Relaxed structures: MgAl2C2

A uniaxial stress strained MgAl2C2 along [11-20]. Positive strain is tensile. The atoms and the rest of the lattice relaxed, so that the only stress is the imposed one.

MgAl2C2 (P-3m1), relaxed in PBEsol (VASP):
{"group": "P-3m1", "cell": {"a": 3.376, "c": 5.771}, "sites": [["Al", "2d", "1/3", "2/3", 0.6501], ["C", "2d", "1/3", "2/3", 0.2691], ["Mg", "1a", 0, 0, 0]]}

MgAl2C2 (P-3m1), -1% uniaxial strain along [11-20], relaxed in PBEsol (VASP):
{"group": "C2/m", "cell": {"a": 5.87, "b": 3.342, "c": 5.779, "beta": 90.48}, "sites": [["Al", "4i", 0.167, 0.5, 0.6501], ["C", "4i", 0.1641, 0.5, 0.2689], ["Mg", "2a", 0, 0, 0]]}

MgAl2C2 (P-3m1), -2% uniaxial strain along [11-20], relaxed in PBEsol (VASP):
{"group": "C2/m", "cell": {"a": 5.894, "b": 3.308, "c": 5.788, "beta": 90.96}, "sites": [["Al", "4i", 0.1673, 0.5, 0.6501], ["C", "4i", 0.1614, 0.5, 0.2688], ["Mg", "2a", 0, 0, 0]]}

MgAl2C2 (P-3m1), -3% uniaxial strain along [11-20], relaxed in PBEsol (VASP):
{"group": "C2/m", "cell": {"a": 5.918, "b": 3.275, "c": 5.798, "beta": 91.45}, "sites": [["Al", "4i", 0.1676, 0.5, 0.6501], ["C", "4i", 0.1588, 0.5, 0.2687], ["Mg", "2a", 0, 0, 0]]}

MgAl2C2 (P-3m1), -3% uniaxial strain along [11-20], other dimensions held, relaxed in PBEsol (VASP):
{"group": "C2/m", "cell": {"a": 5.847, "b": 3.275, "c": 5.771, "beta": 90.0}, "sites": [["Al", "4i", 0.1658, 0.5, 0.3496], ["C", "4i", 0.1638, 0.5, 0.7327], ["Mg", "2a", 0, 0, 0]]}
